Relaxed structures: SnS

Films of SnS were cut with (100) or (110) faces. Each has the bulk's composition, and bare surfaces. The in-plane lattice was held at the bulk's, and all atoms relaxed.

The (110) surface of SnS (I4/m), 11.8 Å film, relaxed in HSE06:
12
Lattice="3.7642 0 0 -1.8821 8.1336 0 0 0 23.9973" pbc="T T F"
S 0 4.307 6.372
Sn 1.882 2.718 7.095
Sn 0 5.501 8.755
S 1.882 3.876 9.485
Sn 1.882 0.9 10.616
S 0 6.574 11.756
S 0 1.56 12.242
Sn 1.882 7.233 13.382
S 1.882 4.257 14.512
Sn 0 2.633 15.242
Sn 1.882 5.415 16.902
S 0 3.827 17.625

The (110) surface of SnS (I4/m), 11.8 Å film, relaxed in PBEsol:
12
Lattice="3.7279 0 0 -1.864 7.838 0 0 0 23.9973" pbc="T T F"
S 0 4.182 6.516
Sn 1.864 2.589 7.263
Sn 0 5.376 8.921
S 1.864 3.732 9.675
Sn 1.864 0.91 10.6
S 0 6.266 11.748
S 0 1.572 12.249
Sn 1.864 6.928 13.397
S 1.864 4.106 14.323
Sn 0 2.462 15.076
Sn 1.864 5.249 16.734
S 0 3.656 17.481

The (110) surface of SnS (I4/m), 11.8 Å film, relaxed in r2SCAN:
12
Lattice="3.7567 0 0 -1.8784 8.0578 0 0 0 23.9973" pbc="T T F"
S 0 4.268 6.395
Sn 1.878 2.677 7.128
Sn 0 5.476 8.789
S 1.878 3.844 9.532
Sn 1.878 0.921 10.616
S 0 6.482 11.747
S 0 1.576 12.25
Sn 1.878 7.137 13.382
S 1.878 4.214 14.465
Sn 0 2.582 15.208
Sn 1.878 5.381 16.869
S 0 3.79 17.602
